Relaxed structures: Ti4IrRh

Films of Ti4IrRh with (101) faces were cut to different thicknesses. Each has the bulk's composition, and bare surfaces. The in-plane lattice was held at the bulk's, and all atoms relaxed.

Ti4IrRh (P4/mmm), relaxed in PBEsol:
{"group": "P4/mmm", "cell": {"a": 3.038, "c": 9.668}, "sites": [["Ir", "1d", 0.5, 0.5, 0.5], ["Rh", "1a", 0, 0, 0], ["Ti", "2g", 0, 0, 0.3371], ["Ti", "2h", 0.5, 0.5, 0.162]]}

Ti4IrRh (P4/mmm), relaxed in r2SCAN+SOC:
{"group": "P4/mmm", "cell": {"a": 3.055, "c": 9.785}, "sites": [["Ir", "1d", 0.5, 0.5, 0.5], ["Rh", "1a", 0, 0, 0], ["Ti", "2g", 0, 0, 0.3378], ["Ti", "2h", 0.5, 0.5, 0.1615]]}

The (101) surface of Ti4IrRh (P4/mmm), 5.8 Å film, relaxed in r2SCAN:
12
Lattice="10.2544 0 0 0 3.0547 0 0 0 17.8595" pbc="T T F"
Ti 5.956 0 6.49
Ti 0.992 1.527 6.66
Ir 4.284 1.527 7.472
Rh 9.538 0 7.594
Ti 7.365 1.527 8.327
Ti 2.257 0 8.496
Ti 5.231 0 9.364
Ti 0.123 1.527 9.533
Rh 8.204 0 10.266
Ir 3.205 1.527 10.388
Ti 6.497 1.527 11.2
Ti 1.533 0 11.369

The (101) surface of Ti4IrRh (P4/mmm), 5.8 Å film, relaxed in PBEsol:
12
Lattice="10.1338 0 0 0 3.0382 0 0 0 17.8595" pbc="T T F"
Ti 5.951 0 6.522
Ti 1.002 1.519 6.648
Ir 4.256 1.519 7.483
Rh 9.413 0 7.575
Ti 7.282 1.519 8.362
Ti 2.229 0 8.48
Ti 5.171 0 9.379
Ti 0.118 1.519 9.497
Rh 8.121 0 10.285
Ir 3.144 1.519 10.377
Ti 6.398 1.519 11.212
Ti 1.449 0 11.338

The (101) surface of Ti4IrRh (P4/mmm), 5.8 Å film, relaxed in r2SCAN+SOC:
12
Lattice="10.2506 0 0 0 3.0551 0 0 0 17.8595" pbc="T T F"
Ti 5.962 0 6.496
Ti 0.984 1.528 6.652
Ir 4.288 1.528 7.478
Rh 9.529 0 7.589
Ti 7.361 1.528 8.335
Ti 2.256 0 8.486
Ti 5.23 0 9.374
Ti 0.125 1.528 9.525
Rh 8.208 0 10.27
Ir 3.197 1.528 10.381
Ti 6.501 1.528 11.208
Ti 1.523 0 11.363

The (101) surface of Ti4IrRh (P4/mmm), 8.7 Å film, relaxed in r2SCAN:
18
Lattice="10.2544 0 0 0 3.0547 0 0 0 20.7584" pbc="T T F"
Ti 6.096 0 6.547
Ti 1.009 1.527 6.575
Rh 9.496 0 7.483
Ir 4.363 1.527 7.48
Ti 2.292 0 8.397
Ti 7.414 1.527 8.401
Ti 5.266 0 9.377
Ti 0.139 1.527 9.372
Rh 8.41 0 10.379
Ir 3.283 1.527 10.379
Ti 1.3 0 11.382
Ti 6.428 1.527 11.387
Ti 4.274 0 12.361
Ti 9.407 1.527 12.358
Rh 7.325 0 13.276
Ir 2.203 1.527 13.278
Ti 0.471 0 14.211
Ti 5.558 1.527 14.183

The (101) surface of Ti4IrRh (P4/mmm), 8.7 Å film, relaxed in PBEsol:
18
Lattice="10.1338 0 0 0 3.0382 0 0 0 20.7584" pbc="T T F"
Ti 6.063 0 6.565
Ti 1.038 1.519 6.593
Rh 9.398 0 7.498
Ir 4.32 1.519 7.491
Ti 2.27 0 8.411
Ti 7.337 1.519 8.407
Ti 5.218 0 9.38
Ti 0.147 1.519 9.38
Rh 8.311 0 10.379
Ir 3.245 1.519 10.379
Ti 1.271 0 11.378
Ti 6.342 1.519 11.379
Ti 4.219 0 12.347
Ti 9.286 1.519 12.351
Rh 7.225 0 13.261
Ir 2.169 1.519 13.267
Ti 0.426 0 14.193
Ti 5.451 1.519 14.166

The (101) surface of Ti4IrRh (P4/mmm), 8.7 Å film, relaxed in r2SCAN+SOC:
18
Lattice="10.2506 0 0 0 3.0551 0 0 0 20.7584" pbc="T T F"
Ti 6.092 0 6.546
Ti 1.002 1.528 6.573
Rh 9.489 0 7.482
Ir 4.361 1.528 7.485
Ti 2.29 0 8.395
Ti 7.409 1.528 8.4
Ti 5.264 0 9.38
Ti 0.137 1.528 9.37
Rh 8.407 0 10.379
Ir 3.282 1.528 10.379
Ti 1.3 0 11.379
Ti 6.427 1.528 11.388
Ti 4.274 0 12.363
Ti 9.406 1.528 12.358
Rh 7.326 0 13.277
Ir 2.203 1.528 13.273
Ti 0.472 0 14.212
Ti 5.562 1.528 14.186

The (101) surface of Ti4IrRh (P4/mmm), 11.6 Å film, relaxed in r2SCAN:
24
Lattice="10.2544 0 0 0 3.0547 0 0 0 23.6573" pbc="T T F"
Ti 6.076 0 6.523
Ti 0.983 1.527 6.556
Rh 9.506 0 7.471
Ir 4.367 1.527 7.474
Ti 2.293 0 8.383
Ti 7.413 1.527 8.374
Ti 5.275 0 9.367
Ti 0.145 1.527 9.365
Rh 8.39 0 10.355
Ir 3.268 1.527 10.368
Ti 1.313 0 11.357
Ti 6.448 1.527 11.365
Ti 4.331 0 12.3
Ti 9.451 1.527 12.292
Rh 7.509 0 13.302
Ir 2.376 1.527 13.289
Ti 0.37 0 14.29
Ti 5.499 1.527 14.292
Ti 3.352 0 15.274
Ti 8.486 1.527 15.284
Rh 6.393 0 16.186
Ir 1.278 1.527 16.183
Ti 9.822 0 17.135
Ti 4.661 1.527 17.102

The (101) surface of Ti4IrRh (P4/mmm), 11.6 Å film, relaxed in PBEsol:
24
Lattice="10.1338 0 0 0 3.0382 0 0 0 23.6573" pbc="T T F"
Ti 6.045 0 6.549
Ti 1.019 1.519 6.58
Rh 9.411 0 7.492
Ir 4.327 1.519 7.493
Ti 2.276 0 8.405
Ti 7.34 1.519 8.389
Ti 5.229 0 9.38
Ti 0.157 1.519 9.378
Rh 8.299 0 10.367
Ir 3.238 1.519 10.381
Ti 1.291 0 11.357
Ti 6.371 1.519 11.363
Ti 4.287 0 12.3
Ti 9.341 1.519 12.295
Rh 7.413 0 13.291
Ir 2.34 1.519 13.277
Ti 0.349 0 14.278
Ti 5.421 1.519 14.28
Ti 3.302 0 15.253
Ti 8.372 1.519 15.268
Rh 6.301 0 16.165
Ir 1.251 1.519 16.164
Ti 9.666 0 17.108
Ti 4.559 1.519 17.077

The (101) surface of Ti4IrRh (P4/mmm), 11.6 Å film, relaxed in r2SCAN+SOC:
24
Lattice="10.2506 0 0 0 3.0551 0 0 0 23.6573" pbc="T T F"
Ti 6.073 0 6.522
Ti 0.98 1.528 6.554
Rh 9.5 0 7.471
Ir 4.364 1.528 7.478
Ti 2.291 0 8.382
Ti 7.408 1.528 8.373
Ti 5.273 0 9.37
Ti 0.146 1.528 9.365
Rh 8.386 0 10.354
Ir 3.267 1.528 10.368
Ti 1.313 0 11.356
Ti 6.445 1.528 11.366
Ti 4.329 0 12.301
Ti 9.448 1.528 12.291
Rh 7.507 0 13.303
Ir 2.375 1.528 13.289
Ti 0.369 0 14.288
Ti 5.497 1.528 14.293
Ti 3.351 0 15.276
Ti 8.484 1.528 15.284
Rh 6.393 0 16.187
Ir 1.278 1.528 16.179
Ti 9.82 0 17.135
Ti 4.663 1.528 17.103
